Relaxed structures: In3Ga5Sb8

One point defect at a time was put into In3Ga5Sb8: In vacancy (site 1 of 2); In vacancy (site 2 of 2). The perfect cell has 32 atoms. Its lattice was held, and the atoms relaxed.

In3Ga5Sb8 (P-4m2), relaxed in r2SCAN+D3(BJ)-ATM:
{"group": "P-4m2", "cell": {"a": 8.86, "c": 6.263}, "sites": [["Ga", "1c", 0.5, 0.5, 0.5], ["Ga", "4h", 0.2539, 0.2539, 0], ["In", "1d", 0, 0, 0.5], ["In", "2g", 0, 0.5, 0.5002], ["Sb", "4j", 0, 0.2517, 0.2281], ["Sb", "4k", 0.26, 0.5, 0.7543]]}

A neutral In vacancy (site 1 of 2) in In3Ga5Sb8 (P-4m2), 32-atom cell, relaxed in r2SCAN:
{"group": "I-42m", "cell": {"a": 12.584, "c": 12.581}, "sites": [["Ga", "4c", 0, 0.5, 0], ["Ga", "16j", 0.0053, 0.248, 0.7538], ["In", "2b", 0, 0, 0.5], ["In", "8i", 0.2409, 0.2409, 0.9952], ["Sb", "8i", 0.1046, 0.1046, 0.8775], ["Sb", "8i", 0.1289, 0.1289, 0.3647], ["Sb", "16j", 0.1205, 0.3773, 0.1281]]}

A neutral In vacancy (site 1 of 2) in In3Ga5Sb8 (P-4m2), 32-atom cell, relaxed in PBEsol:
{"group": "I-42m", "cell": {"a": 12.541, "c": 12.521}, "sites": [["Ga", "4c", 0, 0.5, 0], ["Ga", "16j", 0.0057, 0.247, 0.7555], ["In", "2b", 0, 0, 0.5], ["In", "8i", 0.2407, 0.2407, 0.9946], ["Sb", "8i", 0.1015, 0.1015, 0.8821], ["Sb", "8i", 0.1288, 0.1288, 0.3641], ["Sb", "16j", 0.1213, 0.3773, 0.1285]]}

A neutral In vacancy (site 1 of 2) in In3Ga5Sb8 (P-4m2), 32-atom cell, relaxed in r2SCAN+D3(BJ)-ATM:
{"group": "I-42m", "cell": {"a": 12.531, "c": 12.526}, "sites": [["Ga", "4c", 0, 0.5, 0], ["Ga", "16j", 0.0054, 0.2477, 0.7542], ["In", "2b", 0, 0, 0.5], ["In", "8i", 0.2407, 0.2407, 0.995], ["Sb", "8i", 0.1036, 0.1036, 0.8787], ["Sb", "8i", 0.129, 0.129, 0.3645], ["Sb", "16j", 0.1208, 0.3774, 0.1282]]}

A neutral In vacancy (site 2 of 2) in In3Ga5Sb8 (P-4m2), 32-atom cell, relaxed in r2SCAN:
{"group": "Fmm2", "cell": {"a": 17.797, "b": 17.797, "c": 12.581}, "sites": [["Ga", "8d", 0.2437, 0, 0.503], ["Ga", "16e", 0.1215, 0.1218, 0.2553], ["Ga", "16e", 0.1261, 0.1183, 0.744], ["In", "4a", 0, 0, 0.0005], ["In", "8b", 0.25, 0.25, 0.0006], ["In", "8c", 0, 0.2416, 0.494], ["Sb", "8c", 0, 0.1012, 0.3822], ["Sb", "8c", 0, 0.1264, 0.8638], ["Sb", "8d", 0.1124, 0, 0.6104], ["Sb", "8d", 0.132, 0, 0.128], ["Sb", "16e", 0.1235, 0.2499, 0.6377], ["Sb", "16e", 0.2497, 0.119, 0.3717]]}

A neutral In vacancy (site 2 of 2) in In3Ga5Sb8 (P-4m2), 32-atom cell, relaxed in PBEsol:
{"group": "Fmm2", "cell": {"a": 17.736, "b": 17.736, "c": 12.521}, "sites": [["Ga", "8d", 0.2431, 0, 0.5033], ["Ga", "16e", 0.1208, 0.1215, 0.2568], ["Ga", "16e", 0.1257, 0.1178, 0.7426], ["In", "4a", 0, 0, 0.0008], ["In", "8b", 0.25, 0.25, 0.0005], ["In", "8c", 0, 0.2413, 0.4935], ["Sb", "8c", 0, 0.0984, 0.3866], ["Sb", "8c", 0, 0.1264, 0.8634], ["Sb", "8d", 0.1093, 0, 0.6065], ["Sb", "8d", 0.1322, 0, 0.1286], ["Sb", "16e", 0.1232, 0.2498, 0.138], ["Sb", "16e", 0.2499, 0.1188, 0.8712]]}

A neutral In vacancy (site 2 of 2) in In3Ga5Sb8 (P-4m2), 32-atom cell, relaxed in r2SCAN+D3(BJ)-ATM:
{"group": "Fmm2", "cell": {"a": 17.721, "b": 17.721, "c": 12.526}, "sites": [["Ga", "8d", 0.2435, 0, 0.5031], ["Ga", "16e", 0.1213, 0.1217, 0.2557], ["Ga", "16e", 0.126, 0.1182, 0.7436], ["In", "4a", 0, 0, 0.0006], ["In", "8b", 0.25, 0.25, 0.0004], ["In", "8c", 0, 0.2414, 0.4939], ["Sb", "8c", 0, 0.1004, 0.3833], ["Sb", "8c", 0, 0.1265, 0.8636], ["Sb", "8d", 0.1116, 0, 0.6093], ["Sb", "8d", 0.1321, 0, 0.1282], ["Sb", "16e", 0.1235, 0.2499, 0.1379], ["Sb", "16e", 0.2499, 0.1189, 0.3716]]}
